Relaxed structures: In5GaP2Sb4

In In5GaP2Sb4, one In atom in 10 (site 4 of 5) was replaced by Mg, Cd or Sn. All runs used one cell of 24 atoms, in which the atoms and the lattice relaxed.

In5GaP2Sb4 (Pmm2), relaxed in HSE12:
{"group": "Pmm2", "cell": {"a": 4.401, "b": 4.417, "c": 18.8}, "sites": [["Ga", "1d", 0.5, 0.5, 0.8235], ["In", "1a", 0, 0, 0.3225], ["In", "1a", 0, 0, 0.6845], ["In", "1a", 0, 0, 0.9932], ["In", "1d", 0.5, 0.5, 0.1741], ["In", "1d", 0.5, 0.5, 0.5035], ["P", "1b", 0, 0.5, 0.7587], ["P", "1c", 0.5, 0, 0.248], ["Sb", "1b", 0, 0.5, 0.0832], ["Sb", "1b", 0, 0.5, 0.4129], ["Sb", "1c", 0.5, 0, 0.5936], ["Sb", "1c", 0.5, 0, 0.9022]]}

In5GaP2Sb4 (Pmm2), relaxed in HSE06:
{"group": "Pmm2", "cell": {"a": 4.414, "b": 4.427, "c": 18.835}, "sites": [["Ga", "1d", 0.5, 0.5, 0.8235], ["In", "1a", 0, 0, 0.3225], ["In", "1a", 0, 0, 0.6845], ["In", "1a", 0, 0, 0.9932], ["In", "1d", 0.5, 0.5, 0.1741], ["In", "1d", 0.5, 0.5, 0.5035], ["P", "1b", 0, 0.5, 0.7588], ["P", "1c", 0.5, 0, 0.248], ["Sb", "1b", 0, 0.5, 0.0833], ["Sb", "1b", 0, 0.5, 0.4129], ["Sb", "1c", 0.5, 0, 0.5937], ["Sb", "1c", 0.5, 0, 0.9022]]}

Mg substituting for In (site 4 of 5) in In5GaP2Sb4 (Pmm2), 1 in 10, spin-polarized, relaxed in r2SCAN:
24
Lattice="-4.3476 4.4064 0 -4.3476 -4.4064 0 4.3476 0 19.1611" pbc="T T T"
Sb -4.353 -2.203 1.577
Sb -4.343 2.203 1.577
In -2.174 -2.203 3.325
In -2.174 2.203 3.342
P -6.521 0.008 4.725
P -2.174 -0.008 4.725
In -4.348 0 6.167
In 0 0 6.167
Sb -4.316 -2.203 7.89
Sb -4.38 2.203 7.89
Mg -2.174 -2.203 9.668
In -2.174 2.203 9.679
Sb -2.174 -0.037 11.377
Sb 2.174 0.037 11.377
In -4.348 0 13.143
In 0 0 13.143
P -0.008 -2.203 14.561
P 0.008 2.203 14.561
Ga -2.174 -2.203 15.792
Ga -2.174 2.203 15.783
Sb -2.174 0.003 17.281
Sb 2.174 -0.003 17.281
In -4.348 0 19.032
In 0 0 19.032

Mg substituting for In (site 4 of 5) in In5GaP2Sb4 (Pmm2), 1 in 10, spin-polarized, relaxed in PBEsol:
24
Lattice="-4.3254 4.3861 0 -4.3254 -4.3861 0 4.3254 0 19.0471" pbc="T T T"
Sb -4.332 -2.193 1.569
Sb -4.319 2.193 1.569
In -2.163 -2.193 3.308
In -2.163 2.193 3.328
P -6.488 0.009 4.699
P -2.163 -0.009 4.699
In -4.325 0 6.129
In 0 0 6.129
Sb -4.299 -2.193 7.844
Sb -4.352 2.193 7.844
Mg -2.163 -2.193 9.61
In -2.163 2.193 9.63
Sb -2.163 -0.038 11.309
Sb 2.163 0.038 11.309
In -4.325 0 13.066
In 0 0 13.066
P -0.009 -2.193 14.473
P 0.009 2.193 14.473
Ga -2.163 -2.193 15.692
Ga -2.163 2.193 15.68
Sb -2.163 0.004 17.176
Sb 2.163 -0.004 17.176
In -4.325 0 18.918
In 0 0 18.918

Cd substituting for In (site 4 of 5) in In5GaP2Sb4 (Pmm2), 1 in 10, spin-polarized, relaxed in r2SCAN:
24
Lattice="-4.3561 4.4118 0 -4.3561 -4.4118 0 4.3561 0 19.1231" pbc="T T T"
Sb -4.361 -2.206 1.575
Sb -4.351 2.206 1.575
In -2.178 -2.206 3.314
In -2.178 2.206 3.331
P -6.534 0.008 4.718
P -2.178 -0.008 4.718
In -4.356 0 6.151
In 0 0 6.151
Sb -4.341 -2.206 7.879
Sb -4.371 2.206 7.879
Cd -2.178 -2.206 9.641
In -2.178 2.206 9.67
Sb -2.178 -0.032 11.352
Sb 2.178 0.032 11.352
In -4.356 0 13.118
In 0 0 13.118
P -0.007 -2.206 14.531
P 0.007 2.206 14.531
Ga -2.178 -2.206 15.761
Ga -2.178 2.206 15.753
Sb -2.178 0.002 17.248
Sb 2.178 -0.002 17.248
In -4.356 0 18.993
In 0 0 18.993

Cd substituting for In (site 4 of 5) in In5GaP2Sb4 (Pmm2), 1 in 10, spin-polarized, relaxed in PBEsol:
24
Lattice="-4.3334 4.3835 0 -4.3334 -4.3835 0 4.3334 0 19.049" pbc="T T T"
Sb -4.338 -2.192 1.571
Sb -4.329 2.192 1.571
In -2.167 -2.192 3.306
In -2.167 2.192 3.322
P -6.5 0.007 4.702
P -2.167 -0.007 4.702
In -4.333 0 6.124
In 0 0 6.124
Sb -4.311 -2.192 7.856
Sb -4.356 2.192 7.856
Cd -2.167 -2.192 9.599
In -2.167 2.192 9.626
Sb -2.167 -0.038 11.305
Sb 2.167 0.038 11.305
In -4.333 0 13.071
In 0 0 13.071
P -0.006 -2.192 14.474
P 0.006 2.192 14.474
Ga -2.167 -2.192 15.693
Ga -2.167 2.192 15.685
Sb -2.167 0.003 17.18
Sb 2.167 -0.003 17.18
In -4.333 0 18.919
In 0 0 18.919

Sn substituting for In (site 4 of 5) in In5GaP2Sb4 (Pmm2), 1 in 10, relaxed in r2SCAN:
24
Lattice="-4.4588 4.4484 0 -4.4588 -4.4484 0 4.4588 0 18.8294" pbc="T T T"
Sb -4.454 -2.224 1.562
Sb -4.464 2.224 1.562
In -2.229 2.224 3.245
In -2.229 -2.224 3.261
P -6.688 -0.008 4.662
P -2.229 0.008 4.662
In -4.459 0 6.017
In 0 0 6.017
Sb -4.466 -2.224 7.758
Sb -4.451 2.224 7.758
Sn -2.229 -2.224 9.504
In -2.229 2.224 9.48
Sb -2.229 0.027 11.222
Sb 2.229 -0.027 11.222
In -4.459 0 12.967
In 0 0 12.967
P 0.002 -2.224 14.323
P -0.002 2.224 14.323
Ga -2.229 -2.224 15.485
Ga -2.229 2.224 15.487
Sb -2.229 -0.001 16.973
Sb 2.229 0.001 16.973
In -4.459 0 18.677
In 0 0 18.677

Sn substituting for In (site 4 of 5) in In5GaP2Sb4 (Pmm2), 1 in 10, relaxed in PBEsol:
24
Lattice="-4.4375 4.4287 0 -4.4375 -4.4287 0 4.4375 0 18.6942" pbc="T T T"
Sb -4.431 -2.214 1.55
Sb -4.444 2.214 1.55
In -2.219 -2.214 3.243
In -2.219 2.214 3.222
P -6.656 -0.01 4.625
P -2.219 0.01 4.625
In -4.438 0 5.97
In 0 0 5.97
Sb -4.445 -2.214 7.7
Sb -4.43 2.214 7.7
Sn -2.219 -2.214 9.439
In -2.219 2.214 9.411
Sb -2.219 0.029 11.147
Sb 2.219 -0.029 11.147
In -4.438 0 12.88
In 0 0 12.88
P 0.004 -2.214 14.226
P -0.004 2.214 14.226
Ga -2.219 -2.214 15.366
Ga -2.219 2.214 15.373
Sb -2.219 -0.002 16.847
Sb 2.219 0.002 16.847
In -4.438 0 18.541
In 0 0 18.541

Sn substituting for In (site 4 of 5) in In5GaP2Sb4 (Pmm2), 1 in 10, relaxed in HSE06:
24
Lattice="-4.4511 4.4387 0 -4.4511 -4.4387 0 4.4511 0 18.849" pbc="T T T"
Sb -4.45 -2.219 1.565
Sb -4.452 2.219 1.565
In -2.226 -2.219 3.259
In -2.226 2.219 3.253
P -6.677 -0.005 4.666
P -2.226 0.005 4.666
In -4.451 0 6.023
In 0 0 6.023
Sb -4.462 -2.219 7.766
Sb -4.441 2.219 7.766
Sn -2.226 -2.219 9.505
In -2.226 2.219 9.489
Sb -2.226 0.025 11.225
Sb 2.226 -0.025 11.225
In -4.451 0 12.971
In 0 0 12.971
P -0.001 -2.219 14.333
P 0.001 2.219 14.333
Ga -2.226 -2.219 15.51
Ga -2.226 2.219 15.508
Sb -2.226 0 17.003
Sb 2.226 0 17.003
In -4.451 0 18.703
In 0 0 18.703
